Relaxed structures: MgSnSSe

Films of MgSnSSe with (11-20) faces were cut to different thicknesses. Each has the bulk's composition, and bare surfaces. The in-plane lattice was held at the bulk's, and all atoms relaxed.

MgSnSSe (R3m), relaxed in LDA (VASP):
{"group": "R3m", "cell": {"a": 3.924, "c": 19.505}, "sites": [["Mg", "3a", 0, 0, 0.9947], ["S", "3a", 0, 0, 0.2615], ["Se", "3a", 0, 0, 0.7416], ["Sn", "3a", 0, 0, 0.5022]]}
